Relaxed structures: FeTaS4

Biaxial strain was applied to FeTaS4 in the (0001) plane. Positive strain is tensile. The atoms and the rest of the lattice relaxed, so that the only stress is the imposed one.

FeTaS4 (P-6m2), +1.5% biaxial strain in the (0001) plane, spin-polarized, relaxed in rev-vdW-DF2 (VASP):
{"group": "P-6m2", "cell": {"a": 3.295, "c": 11.549}, "sites": [["Fe", "1b", 0, 0, 0.5], ["S", "2g", 0, 0, 0.1365], ["S", "2h", "1/3", "2/3", 0.3876], ["Ta", "1c", "1/3", "2/3", 0]]}

FeTaS4 (P-6m2), +3% biaxial strain in the (0001) plane, spin-polarized, relaxed in rev-vdW-DF2 (VASP):
{"group": "P-6m2", "cell": {"a": 3.344, "c": 11.465}, "sites": [["Fe", "1b", 0, 0, 0.5], ["S", "2g", 0, 0, 0.1361], ["S", "2h", "1/3", "2/3", 0.3886], ["Ta", "1c", "1/3", "2/3", 0]]}

FeTaS4 (P-6m2), +4.5% biaxial strain in the (0001) plane, spin-polarized, relaxed in rev-vdW-DF2 (VASP):
{"group": "P-6m2", "cell": {"a": 3.392, "c": 11.365}, "sites": [["Fe", "1b", 0, 0, 0.5], ["S", "2g", 0, 0, 0.1358], ["S", "2h", "1/3", "2/3", 0.3897], ["Ta", "1c", "1/3", "2/3", 0]]}

FeTaS4 (P-6m2), +4.5% biaxial strain in the (0001) plane, other dimensions held, spin-polarized, relaxed in rev-vdW-DF2 (VASP):
{"group": "P-6m2", "cell": {"a": 3.392, "c": 11.647}, "sites": [["Fe", "1b", 0, 0, 0.5], ["S", "2g", 0, 0, 0.1327], ["S", "2h", "1/3", "2/3", 0.3916], ["Ta", "1c", "1/3", "2/3", 0]]}
